Relaxed structures: MoCrC2

In MoCrC2, one Mo atom in 8 was replaced by V or Hf. All runs used one cell of 32 atoms, in which the atoms and the lattice relaxed.

V substituting for Mo in MoCrC2 (P63/mmc), 1 in 8, relaxed in PBEsol (VASP):
{"group": "P-3m1", "cell": {"a": 5.575, "c": 10.839}, "sites": [["C", "2d", "1/3", "2/3", 0.6353], ["C", "2d", "1/3", "2/3", 0.8638], ["C", "6i", 0.1645, 0.3289, 0.3671], ["C", "6i", 0.1668, 0.3335, 0.1363], ["Cr", "2c", 0, 0, 0.2522], ["Cr", "6i", 0.0001, 0.5, 0.2508], ["Mo", "1a", 0, 0, 0], ["Mo", "3e", 0, 0.5, 0], ["Mo", "3f", 0, 0.5, 0.5], ["V", "1b", 0, 0, 0.5]]}

Hf substituting for Mo in MoCrC2 (P63/mmc), 1 in 8, relaxed in PBEsol (VASP):
{"group": "P-3m1", "cell": {"a": 5.626, "c": 10.896}, "sites": [["C", "2d", "1/3", "2/3", 0.6362], ["C", "2d", "1/3", "2/3", 0.8664], ["C", "6i", 0.1667, 0.3334, 0.1349], ["C", "6i", 0.1714, 0.3429, 0.3607], ["Cr", "2c", 0, 0, 0.2485], ["Cr", "6i", 0.0004, 0.5002, 0.7508], ["Hf", "1b", 0, 0, 0.5], ["Mo", "1a", 0, 0, 0], ["Mo", "3e", 0, 0.5, 0], ["Mo", "3f", 0, 0.5, 0.5]]}
